Relaxed structures: Y3IrAu2In3

Films of Y3IrAu2In3 with (10-10) faces were cut to different thicknesses. Each has the bulk's composition, and bare surfaces. Indices refer to the conventional cell of the ordered crystal (P-62m). The in-plane lattice was held at the bulk's, and all atoms relaxed.

Y3IrAu2In3 (P-62m), relaxed in PBEsol (VASP):
{"group": "P-62m", "cell": {"a": 7.618, "c": 3.885}, "sites": [["Au", "2d", "1/3", "2/3", 0.5], ["In", "3g", 0, 0.7436, 0.5], ["Ir", "1a", 0, 0, 0], ["Y", "3f", 0, 0.3958, 0]]}

The (10-10) surface of Y3IrAu2In3 (P-62m), 6.6 Å film, relaxed in r2SCAN (VASP):
9
Lattice="3.9455 0 0 0 7.6714 0 0 0 18.2227" pbc="T T F"
Y 0 2.35 6.674
Au 1.973 7.666 7.08
In 1.973 4.837 7.281
In 1.973 1.932 9.111
Ir 0 3.779 9.111
Y 0 6.776 9.111
In 1.973 4.837 10.942
Au 1.973 7.666 11.143
Y 0 2.35 11.549

The (10-10) surface of Y3IrAu2In3 (P-62m), 6.6 Å film, relaxed in PBEsol (VASP):
9
Lattice="3.8854 0 0 0 7.6176 0 0 0 18.2227" pbc="T T F"
Y 0 2.321 6.695
Au 1.943 7.612 7.069
In 1.943 4.813 7.31
In 1.943 1.889 9.111
Ir 0 3.75 9.111
Y 0 6.764 9.111
In 1.943 4.813 10.913
Au 1.943 7.612 11.153
Y 0 2.321 11.528

The (10-10) surface of Y3IrAu2In3 (P-62m), 13.2 Å film, relaxed in r2SCAN (VASP):
18
Lattice="3.9455 0 0 0 7.6714 0 0 0 24.8201" pbc="T T F"
Y 0 2.393 6.66
Au 1.973 0.04 7.042
In 1.973 4.851 7.227
Ir 0 3.8 9.077
Y 0 6.806 9.063
In 1.973 1.915 9.198
In 1.973 4.782 10.766
Au 1.973 7.643 11.277
Y 0 2.29 11.783
Y 0 6.126 13.037
Au 1.973 3.808 13.544
In 1.973 0.946 14.055
In 1.973 5.751 15.622
Ir 0 7.636 15.744
Y 0 2.971 15.757
In 1.973 1.015 17.593
Au 1.973 3.876 17.778
Y 0 6.229 18.16

The (10-10) surface of Y3IrAu2In3 (P-62m), 13.2 Å film, relaxed in PBEsol (VASP):
18
Lattice="3.8854 0 0 0 7.6176 0 0 0 24.8201" pbc="T T F"
Y 0 2.344 6.712
Au 1.943 0.032 7.066
In 1.943 4.824 7.272
Ir 0 3.782 9.084
Y 0 6.78 9.085
In 1.943 1.882 9.224
In 1.943 4.761 10.782
Au 1.943 7.592 11.298
Y 0 2.282 11.78
Y 0 6.091 13.04
Au 1.943 3.783 13.522
In 1.943 0.952 14.038
In 1.943 5.691 15.596
Y 0 2.972 15.735
Ir 0 7.591 15.736
In 1.943 1.016 17.548
Au 1.943 3.841 17.755
Y 0 6.153 18.108

The (10-10) surface of Y3IrAu2In3 (P-62m), 19.8 Å film, relaxed in r2SCAN (VASP):
27
Lattice="3.9455 0 0 0 7.6714 0 0 0 31.4174" pbc="T T F"
Y 0 2.408 6.624
Au 1.973 0.046 7.003
In 1.973 4.861 7.19
Ir 0 3.805 9.048
Y 0 6.817 9.036
In 1.973 1.919 9.164
In 1.973 4.798 10.74
Au 1.973 7.645 11.254
Y 0 2.288 11.749
Y 0 6.141 13.07
Au 1.973 3.823 13.5
In 1.973 0.95 14.021
Y 0 3.023 15.709
In 1.973 5.714 15.709
Ir 0 7.659 15.709
In 1.973 0.95 17.396
Au 1.973 3.823 17.917
Y 0 6.141 18.348
Y 0 2.288 19.668
Au 1.973 7.645 20.164
In 1.973 4.798 20.677
In 1.973 1.919 22.253
Ir 0 3.805 22.369
Y 0 6.817 22.382
In 1.973 4.861 24.227
Au 1.973 0.046 24.414
Y 0 2.408 24.793

The (10-10) surface of Y3IrAu2In3 (P-62m), 19.8 Å film, relaxed in PBEsol (VASP):
27
Lattice="3.8854 0 0 0 7.6176 0 0 0 31.4174" pbc="T T F"
Y 0 2.355 6.709
Au 1.943 0.039 7.062
In 1.943 4.832 7.276
Ir 0 3.784 9.09
Y 0 6.79 9.09
In 1.943 1.884 9.226
In 1.943 4.775 10.79
Au 1.943 7.593 11.305
Y 0 2.282 11.779
Y 0 6.1 13.095
Au 1.943 3.798 13.517
In 1.943 0.954 14.025
Y 0 3.005 15.709
In 1.943 5.66 15.709
Ir 0 7.607 15.709
In 1.943 0.954 17.392
Au 1.943 3.798 17.9
Y 0 6.1 18.323
Y 0 2.282 19.638
Au 1.943 7.593 20.113
In 1.943 4.775 20.628
In 1.943 1.884 22.192
Ir 0 3.784 22.328
Y 0 6.79 22.327
In 1.943 4.832 24.141
Au 1.943 0.039 24.356
Y 0 2.355 24.709
